Sr4Hg3Ga (Pmm2)

Sr4Hg3Ga was modelled from Sr4Zn3Ga (Pmm2) by replacing Zn by Hg.

r2SCAN: meta-GGA DFT (our DFT code), gave the structure
HSE06: hybrid DFT (our DFT code), relaxed for itself
PBEsol: plane-wave DFT (our DFT code), relaxed for itself
r2SCAN+SOC: meta-GGA DFT (our DFT code), relaxed for itself

Computing times, on virtual CPUs of a shared AMD EPYC server
Method | k-points | One run
r2SCAN (our DFT code) | 9×8×4 | 2.8 min on 2 CPUs
PBEsol (our DFT code) | 9×8×4 | 2.7 min on 1 CPU
v2-sregTM (VASP) | 9×8×4 | not given
r2SCAN+SOC (our DFT code) | 9×8×4 | 2.5 min on 6 CPUs
HSE06 (our DFT code) | 7×7×3 | 2.1 min on 6 CPUs
HISS (our DFT code) | 7×7×3 | 1.8 min on 6 CPUs
One run is the wall time to compute the 8-atom cell from scratch, at fixed geometry with those k-points, plus any analysis of its bands, orbitals and charges, which differs between methods.

HSE06 tends to make a metal's bands too wide and its moments too large, so a GGA is often nearer to measurement. The density of states is a broadened average over interpolated bands, and can be 20% or more from the value at the Fermi level itself.

Formation energy (eV/atom): r2SCAN gives −0.515, HSE06 gives −0.471, PBEsol gives −0.498, r2SCAN+SOC gives −0.579
Volume per atom (Å³): r2SCAN gives 32.72, HSE06 gives 33.54, PBEsol gives 31.50, r2SCAN+SOC gives 32.22
Bulk modulus (GPa): r2SCAN gives 29, HSE06 gives 27, PBEsol gives 29
Density of states at E_F (states/eV per atom): r2SCAN gives 0.86, HSE06 gives 0.67, PBEsol gives 0.90, r2SCAN+SOC gives 0.80
Shear modulus (GPa): r2SCAN gives 9, HSE06 gives 12, PBEsol gives 9
Debye temperature from elasticity (K): r2SCAN gives 125, HSE06 gives 143, PBEsol gives 125
Highest phonon at Γ (cm⁻¹): HSE06 gives 132, PBEsol gives 132

It has no band gap in r2SCAN. It has none in HSE06 or HISS either.

At 0 K, PBEsol finds no imaginary vibration at the zone centre.

The crystal is orthorhombic (Pmm2). Its primitive cell in POSCAR format:
Sr4Hg3Ga
1.0
4.9474 0 0
0 4.343 0
0 0 12.1829
Hg Ga Sr
3 1 4
Direct
0 0 0.7186
0 0.5 0.2106
0.5 0 0.5658
0.5 0.5 0.0708
0 0 0.0024
0 0.5 0.4983
0.5 0 0.2803
0.5 0.5 0.7884